Orthorhombic Sr2Ni3O5 from first principles

Sr2Ni3O5 was derived from Sr2Cu3O5 (Immm) by replacing Cu by Ni.

PBEsol: plane-wave DFT (VASP), gave the structure
MACE-MPA-0: machine-learned potential, relaxed for itself
r2SCAN: meta-GGA DFT (VASP), at the PBEsol geometry
BEEF-vdW: plane-wave DFT (VASP), at the PBEsol geometry

Computing times, on virtual CPUs of a shared Intel Xeon server
Method | k-points | One run
PBEsol (VASP) | 9×9×9 | not given
BEEF-vdW (VASP) | 9×9×9 | not given
r2SCAN (VASP) | 9×9×9 | not given
MACE-MPA-0 | n/a | under 1 s on 1 CPU
PBEsol+DMFT (w2dynamics) | 10×10×10 | 38 min on 8 CPUs
One run is the wall time to compute the 10-atom cell from scratch, at fixed geometry with those k-points, plus any analysis of its bands, orbitals and charges, which differs between methods. DMFT's k-points and times are for primitive cells, which can have fewer atoms, and one run covers its bands and all the iterations of its loop.

PBEsol often misses the gap of magnetic compounds like this one. BEEF-vdW is a GGA with nonlocal correlation for dispersion forces, fitted with surface chemistry in mind. The density of states is a broadened average over interpolated bands, and can be 20% or more from the value at the Fermi level itself. The spins were started parallel, and another order may lie lower.

The crystal is orthorhombic (Immm). Its primitive cell in extended XYZ format, in Å:
10
Lattice="-3.3665 0 0 0 3.8841 0 1.6833 -1.942 -9.0389" pbc="T T T"
O 0 1.942 0
O -1.683 1.942 -7.157
O 0 0 -1.882
O 0 1.942 -4.037
O -1.683 0 -5.002
Ni 0 0 0
Ni -1.683 1.942 -5.229
Ni 0 0 -3.81
Sr -1.683 1.942 -1.884
Sr 0 0 -7.155

Property | Method and value
Formation energy (eV/atom) | PBEsol gives −1.576
Spin moment per atom (μB) | PBEsol gives 0.30, r2SCAN gives 0.40, BEEF-vdW gives 0.32
Volume per atom (Å³) | PBEsol gives 11.82, MACE-MPA-0 gives 12.87
Bulk modulus (GPa) | MACE-MPA-0 gives 93
Density of states at E_F (states/eV per atom) | PBEsol gives 0.62, r2SCAN gives 0.11, BEEF-vdW gives 0.46

It has no band gap in PBEsol, and the states at the Fermi level are mainly Ni d and O p. Dynamical mean-field theory (PBEsol+DMFT in w2dynamics; U = 8.9 eV and J = 0.93 eV on Ni d; a static U of 8 eV on O p) describes the paramagnet at 600 K. Such results depend on U and J, and a gap is typically 0.6 eV off. The paramagnet is an insulator, whose states are 56% Ni d just below the gap and 73% just above. It has a gap of about 1.5 eV and unscreened d moments of up to 1.9 μB.

At 0 K, MACE-MPA-0 finds no imaginary vibration in a supercell of 80 atoms.